Crystal record: Sr2MnGa3As4 (P2/m)

The starting structure is that of SrGa2As2 (P2/m), with the Ga on one of its sites replaced by Mn.

Method
VASP relaxed the atoms and the lattice in PBE, with PBE PAW potentials (Mn_pv, Ga_d, As, Sr_sv), a 520 eV cutoff, Gaussian smearing of 0.1 eV and 3×7×2 k-points along the computed cell's own vectors. The spins are collinear and spin–orbit coupling is left out, so no moment has an orbital part. An atom's moment is the part within a sphere round it, so the atoms' moments needn't add up to the cell's. In a test, such moments on V to Ni lay typically 0.2 to 0.4 μB from measured ordered moments. In a test, a search of spin orders like the one below ended with antiparallel spins for three in four known antiferromagnets, and with parallel ones for seven in eight ferromagnets.

Computing times, on virtual CPUs of a shared server
Method | k-points | Work | Runs | Total CPU time
PBE (VASP) | 3×7×2 | 1 cell of 20 atoms, relaxed | 4 | 4.1 h
A total includes any relaxation, mostly from another method's geometry, and further runs for band edges, spin states, other properties or references, whose cells and meshes can differ.

The PBE formation energy is against the pure elements, each relaxed by the same method, and has no fitted corrections. In a test on known compounds, such values lay typically 0.05 eV per atom from measured enthalpies, and over 0.18 in one case of ten. It doesn't show whether the crystal is stable against other compounds.

Structure
The crystal is monoclinic, P2/m (No. 10), with a = 9.677 Å, b = 4.124 Å, c = 12.660 Å, β = 94.6°. These and the sites are of the conventional cell, and the computed one has 20 atoms.

Element | Site | Position | Spin moment in PBE (μB)
Mn | 2n | 0.1642, 1/2, 0.3244 | 3.69
Ga | 2m | 0.3981, 0, 0.5538 | 0.02
Ga | 2n | 0.3805, 1/2, 0.2249 | −0.06
Ga | 2m | 0.1075, 0, 0.0621 | 0.02
As | 2m | 0.0436, 0, 0.2542 | −0.04
As | 2m | 0.5394, 0, 0.2476 | −0.02
As | 2n | 0.2473, 1/2, 0.5150 | −0.03
As | 2n | 0.2600, 1/2, 0.0328 | 0.00
Sr | 1d | 1/2, 0, 0 | 0.00
Sr | 1c | 0, 0, 1/2 | 0.02
Sr | 2n | 0.2110, 1/2, 0.7714 | 0.01

Results
Property | Method and value
Net spin moment of the 20-atom cell | PBE gives 8.00 μB
Formation energy | PBE gives −0.534 eV/atom
Volume | PBE gives 25.18 Å³ per atom

In PBE the state given has parallel spins, and no gap or one of under 0.1 eV. Its spins started with sizes of 4 μB on Mn. The crystal was first relaxed from a start with parallel spins, and one other pattern of signs was then tried at that geometry. The first state is the one given. The other had antiparallel spins that cancel, and lay 4 meV per atom of Mn above it. So small a difference leaves the true order open. The relaxation kept the symmetry of the atoms and their starting spins. Any distortions of under 0.02 Å were then averaged out.